Relaxed structures: In4AlAs5

A uniaxial stress strained In4AlAs5 along [100]. Positive strain is tensile. Indices refer to the conventional cell of the ordered crystal (I-4m2). On the cubic axes of the simpler crystal in which Al and In aren't told apart, [100] is of the type <110>. The atoms and the rest of the lattice relaxed, so that the only stress is the imposed one.

In4AlAs5 (I-4m2), relaxed in optB88-vdW (VASP):
{"group": "I-4m2", "cell": {"a": 4.304, "c": 30.404}, "sites": [["Al", "2c", 0, 0.5, 0.25], ["As", "2a", 0, 0, 0], ["As", "4e", 0, 0, 0.2067], ["As", "4e", 0, 0, 0.3969], ["In", "4f", 0, 0.5, 0.0516], ["In", "4f", 0, 0.5, 0.6546]]}

In4AlAs5 (I-4m2), relaxed in PBE+D3 (CP2K):
{"group": "I-4m2", "cell": {"a": 4.291, "c": 30.314}, "sites": [["Al", "2c", 0, 0.5, 0.25], ["As", "2a", 0, 0, 0], ["As", "4e", 0, 0, 0.2066], ["As", "4e", 0, 0, 0.3969], ["In", "4f", 0, 0.5, 0.0516], ["In", "4f", 0, 0.5, 0.6546]]}

In4AlAs5 (I-4m2), -0.8% uniaxial strain along [100], relaxed in PBEsol (Quantum ESPRESSO):
{"group": "Imm2", "cell": {"a": 4.215, "b": 4.251, "c": 30.087}, "sites": [["Al", "2b", 0, 0.5, 0.7501], ["As", "2a", 0, 0, 0.2061], ["As", "2a", 0, 0, 0.3969], ["As", "2a", 0, 0, 0.6028], ["As", "2a", 0, 0, 0.7936], ["As", "2a", 0, 0, 0.9998], ["In", "2b", 0, 0.5, 0.1545], ["In", "2b", 0, 0.5, 0.3458], ["In", "2b", 0, 0.5, 0.5516], ["In", "2b", 0, 0.5, 0.9487]]}

In4AlAs5 (I-4m2), -0.8% uniaxial strain along [100], relaxed in PBE+D3 (CP2K):
{"group": "Imm2", "cell": {"a": 4.257, "b": 4.292, "c": 30.441}, "sites": [["Al", "2a", 0, 0, 0.7501], ["As", "2b", 0, 0.5, 0.2065], ["As", "2b", 0, 0.5, 0.3968], ["As", "2b", 0, 0.5, 0.603], ["As", "2b", 0, 0.5, 0.7933], ["As", "2b", 0, 0.5, 0.9998], ["In", "2a", 0, 0, 0.1547], ["In", "2a", 0, 0, 0.3456], ["In", "2a", 0, 0, 0.5517], ["In", "2a", 0, 0, 0.9486]]}

In4AlAs5 (I-4m2), -1.6% uniaxial strain along [100], relaxed in PBEsol (Quantum ESPRESSO):
{"group": "Imm2", "cell": {"a": 4.181, "b": 4.251, "c": 30.217}, "sites": [["Al", "2b", 0, 0.5, 0.7502], ["As", "2a", 0, 0, 0.2059], ["As", "2a", 0, 0, 0.3968], ["As", "2a", 0, 0, 0.6026], ["As", "2a", 0, 0, 0.7935], ["As", "2a", 0, 0, 0.9997], ["In", "2b", 0, 0.5, 0.1546], ["In", "2b", 0, 0.5, 0.346], ["In", "2b", 0, 0.5, 0.5518], ["In", "2b", 0, 0.5, 0.9489]]}

In4AlAs5 (I-4m2), -1.6% uniaxial strain along [100], relaxed in PBE+D3 (CP2K):
{"group": "Imm2", "cell": {"a": 4.222, "b": 4.293, "c": 30.567}, "sites": [["Al", "2b", 0, 0.5, 0.7502], ["As", "2a", 0, 0, 0.2063], ["As", "2a", 0, 0, 0.3966], ["As", "2a", 0, 0, 0.6028], ["As", "2a", 0, 0, 0.7932], ["As", "2a", 0, 0, 0.9997], ["In", "2b", 0, 0.5, 0.1549], ["In", "2b", 0, 0.5, 0.3457], ["In", "2b", 0, 0.5, 0.5519], ["In", "2b", 0, 0.5, 0.9487]]}

In4AlAs5 (I-4m2), -2.4% uniaxial strain along [100], relaxed in PBEsol (Quantum ESPRESSO):
{"group": "Imm2", "cell": {"a": 4.147, "b": 4.252, "c": 30.344}, "sites": [["Al", "2a", 0, 0, 0.7503], ["As", "2b", 0, 0.5, 0.2057], ["As", "2b", 0, 0.5, 0.3967], ["As", "2b", 0, 0.5, 0.6025], ["As", "2b", 0, 0.5, 0.7934], ["As", "2b", 0, 0.5, 0.9996], ["In", "2a", 0, 0, 0.1547], ["In", "2a", 0, 0, 0.3462], ["In", "2a", 0, 0, 0.5519], ["In", "2a", 0, 0, 0.949]]}

In4AlAs5 (I-4m2), -2.4% uniaxial strain along [100], relaxed in optB88-vdW (VASP):
{"group": "Imm2", "cell": {"a": 4.2, "b": 4.306, "c": 30.782}, "sites": [["Al", "2b", 0, 0.5, 0.7503], ["As", "2a", 0, 0, 0.2062], ["As", "2a", 0, 0, 0.3965], ["As", "2a", 0, 0, 0.6027], ["As", "2a", 0, 0, 0.793], ["As", "2a", 0, 0, 0.9996], ["In", "2b", 0, 0.5, 0.1549], ["In", "2b", 0, 0.5, 0.3459], ["In", "2b", 0, 0.5, 0.552], ["In", "2b", 0, 0.5, 0.9489]]}

In4AlAs5 (I-4m2), -2.4% uniaxial strain along [100], relaxed in r2SCAN (VASP):
{"group": "Imm2", "cell": {"a": 4.154, "b": 4.257, "c": 30.464}, "sites": [["Al", "2a", 0, 0, 0.7503], ["As", "2b", 0, 0.5, 0.206], ["As", "2b", 0, 0.5, 0.3967], ["As", "2b", 0, 0.5, 0.6026], ["As", "2b", 0, 0.5, 0.7932], ["As", "2b", 0, 0.5, 0.9996], ["In", "2a", 0, 0, 0.1548], ["In", "2a", 0, 0, 0.346], ["In", "2a", 0, 0, 0.5519], ["In", "2a", 0, 0, 0.9489]]}

In4AlAs5 (I-4m2), -2.4% uniaxial strain along [100], relaxed in PBE+D3 (CP2K):
{"group": "Imm2", "cell": {"a": 4.188, "b": 4.293, "c": 30.694}, "sites": [["Al", "2b", 0, 0.5, 0.7503], ["As", "2a", 0, 0, 0.2062], ["As", "2a", 0, 0, 0.3965], ["As", "2a", 0, 0, 0.6027], ["As", "2a", 0, 0, 0.7931], ["As", "2a", 0, 0, 0.9996], ["In", "2b", 0, 0.5, 0.155], ["In", "2b", 0, 0.5, 0.3459], ["In", "2b", 0, 0.5, 0.552], ["In", "2b", 0, 0.5, 0.9488]]}

In4AlAs5 (I-4m2), -2.4% uniaxial strain along [100], other dimensions held, relaxed in PBEsol (Quantum ESPRESSO):
{"group": "Imm2", "cell": {"a": 4.147, "b": 4.249, "c": 29.962}, "sites": [["Al", "2b", 0, 0.5, 0.7504], ["As", "2a", 0, 0, 0.2059], ["As", "2a", 0, 0, 0.3966], ["As", "2a", 0, 0, 0.6025], ["As", "2a", 0, 0, 0.7933], ["As", "2a", 0, 0, 0.9996], ["In", "2b", 0, 0.5, 0.1548], ["In", "2b", 0, 0.5, 0.3461], ["In", "2b", 0, 0.5, 0.5519], ["In", "2b", 0, 0.5, 0.949]]}

In4AlAs5 (I-4m2), -2.4% uniaxial strain along [100], other dimensions held, relaxed in PBE+D3 (CP2K):
{"group": "Imm2", "cell": {"a": 4.188, "b": 4.291, "c": 30.314}, "sites": [["Al", "2b", 0, 0.5, 0.7503], ["As", "2a", 0, 0, 0.2063], ["As", "2a", 0, 0, 0.3964], ["As", "2a", 0, 0, 0.6027], ["As", "2a", 0, 0, 0.7929], ["As", "2a", 0, 0, 0.9996], ["In", "2b", 0, 0.5, 0.1551], ["In", "2b", 0, 0.5, 0.3458], ["In", "2b", 0, 0.5, 0.552], ["In", "2b", 0, 0.5, 0.9488]]}
